Crystal record: CaHgFeF6 (P-31c)

The starting structure is that of LiSrAlF6 (P-31c), with Al replaced by Fe, Li replaced by Hg, and Sr replaced by Ca.

VASP relaxed the atoms and the lattice in PBE+U, with PBE PAW potentials (F, Ca_pv, Fe_pv, Hg), a 520 eV cutoff, Gaussian smearing of 0.05 eV, U = 5.3 eV on Fe d and 5×5×2 k-points along the computed cell's own vectors. r2SCAN was run once at that geometry, with no U, from the same starting spins. The spins are collinear and spin–orbit coupling is left out, so no moment has an orbital part. An atom's moment is the part within a sphere round it, so the atoms' moments needn't add up to the cell's. In a test, such moments on V to Ni lay typically 0.2 to 0.4 μB from measured ordered moments. In a test, a search of spin orders like the one below ended with antiparallel spins for three in four known antiferromagnets, and with parallel ones for seven in eight ferromagnets.

Computing times, on virtual CPUs of a shared server
Method | k-points | Work | Runs | Total CPU time
PBE+U (VASP) | 5×5×2 | 1 cell of 18 atoms, relaxed | 11 | 4.8 h
r2SCAN (VASP) | 5×5×2 | 1 cell of 18 atoms, fixed geometry | 1 | 2.4 h
A total includes any relaxation, mostly from another method's geometry, and further runs for band edges, spin states, other properties or references, whose cells and meshes can differ.

A machine-learned potential finds that the relaxed structure, once disturbed, distorts and gains about 11 meV per atom or more. The atoms moved far, or the cell changed much in shape, as it relaxed. So its bonds may not be those of the starting structure. In a metal, r2SCAN tends to overstate moments. The PBE+U formation energy is against the pure elements, each relaxed by the same method but with no U on Fe. It includes the fitted corrections of Wang et al. (2021) that the Materials Project uses: −0.462 eV for each F and −2.256 eV for each Fe. In a test on known compounds, such values lay typically 0.05 eV per atom from measured enthalpies, and over 0.18 in one case of ten. It doesn't show whether the crystal is stable against other compounds.

Property | Method and value
Net spin moment of the 18-atom cell | PBE+U gives 0.00 μB, r2SCAN gives 1.06 μB
Formation energy | PBE+U gives −2.767 eV/atom
Volume | PBE+U gives 15.64 Å³ per atom

In PBE+U the state given has antiparallel spins that cancel, and no gap or one of under 0.1 eV. Its spins started with sizes of 5 μB on Fe. The crystal was first relaxed from a start with parallel spins, and one other pattern of signs was then tried at that geometry. That lay 2 meV per atom of Fe below the first state, so it was relaxed in its turn and is the one given. The first had parallel spins, with a net moment of 8.83 μB for this cell. So small a difference leaves the true order open. The relaxation kept the symmetry of the atoms and their starting spins. Any distortions of under 0.02 Å were then averaged out. r2SCAN reached another spin state than PBE+U did.

The crystal is trigonal (P-31c). Its 18-atom cell in extended XYZ format, in Å:
18
Lattice="5.8579 0 0 -2.9289 5.0731 0 0 0 9.4726" pbc="T T T"
F 1.926 0.439 1.212
F 1.586 3.625 5.949
F -1.003 4.634 5.949
F -0.583 1.887 5.949
F 3.512 3.186 3.524
F 4.515 1.448 1.212
F 2.346 3.186 1.212
F 3.932 0.439 3.524
F -1.586 3.625 8.26
F 1.343 1.448 3.524
F 1.003 4.634 8.26
F 0.583 1.887 8.26
Ca 0 0 0
Ca 0 0 4.736
Fe 2.929 1.691 2.368
Fe 0 3.382 7.104
Hg 0 3.382 2.368
Hg 2.929 1.691 7.104

Spin moments in μB, in the same order of atoms:
PBE+U: 0.05 −0.05 −0.05 −0.05 0.05 0.05 0.05 0.05 −0.05 0.05 −0.05 −0.05 0.00 0.00 4.42 −4.42 −0.28 0.28
r2SCAN: 0.10 −0.06 −0.06 −0.06 0.10 0.10 0.10 0.10 −0.06 0.10 −0.06 −0.06 0.00 0.00 4.26 −4.25 0.07 0.45